Relaxed structures: Au9HgSn2

Films of Au9HgSn2 with (100) faces were cut to different thicknesses. Each has the bulk's composition, and bare surfaces. Indices refer to the conventional cell of the ordered crystal (C2). The in-plane lattice was held at the bulk's, and all atoms relaxed.

The (100) surface of Au9HgSn2 (C2), 8.8 Å film, relaxed in PBE:
24
Lattice="5.2753 0 0 0 10.0519 0 0 0 21.5472" pbc="T T F"
Sn 3.932 6.845 6.732
Hg 2.059 3.346 7.229
Au 4.725 4.182 7.527
Au 2.597 9.151 7.631
Au 1.312 6.319 7.751
Au 4.071 1.461 7.926
Au 5.238 8.873 8.281
Au 1.336 1.161 9.205
Au 3.665 5.958 9.492
Au 4.841 3.169 10.266
Au 2.064 8.229 10.309
Sn 1.086 5.562 10.719
Sn 3.724 0.595 10.829
Au 4.701 7.98 11.239
Au 2.204 2.989 11.281
Au 1.028 0.199 12.056
Au 3.974 4.997 12.342
Au 2.6 7.336 13.266
Au 1.434 4.696 13.622
Au 3.95 9.89 13.796
Au 5.235 7.058 13.916
Au 2.087 1.975 14.02
Hg 4.697 2.812 14.318
Sn 1.295 9.364 14.815

The (100) surface of Au9HgSn2 (C2), 13.2 Å film, relaxed in PBE:
36
Lattice="5.2753 0 0 0 10.0519 0 0 0 25.9357" pbc="T T F"
Sn 3.87 6.925 6.689
Hg 2.082 3.32 7.259
Au 4.773 4.325 7.451
Au 4.278 1.614 7.722
Au 2.736 9.334 7.684
Au 1.346 6.393 7.882
Au 0.099 8.985 7.94
Au 1.287 1.138 9.36
Au 3.821 6.126 9.486
Au 4.778 3.249 10.151
Au 1.951 8.22 10.203
Sn 3.84 0.444 10.507
Sn 1.171 5.487 10.761
Au 2.222 2.792 11.505
Au 4.683 7.926 11.588
Au 1.209 0.097 12.247
Au 3.81 5.112 12.26
Hg 4.861 2.43 12.968
Au 2.098 7.455 12.968
Au 1.209 4.763 13.689
Au 3.81 9.798 13.675
Au 4.683 6.985 14.348
Au 2.222 2.067 14.431
Sn 1.171 9.424 15.174
Sn 3.84 4.416 15.429
Au 1.951 6.691 15.733
Au 4.778 1.61 15.785
Au 3.821 8.785 16.45
Au 1.287 3.721 16.576
Au 0.099 5.926 17.996
Au 1.346 8.518 18.054
Au 4.278 3.245 18.213
Au 2.736 5.577 18.251
Au 4.773 0.534 18.485
Hg 2.082 1.539 18.677
Sn 3.87 7.986 19.247
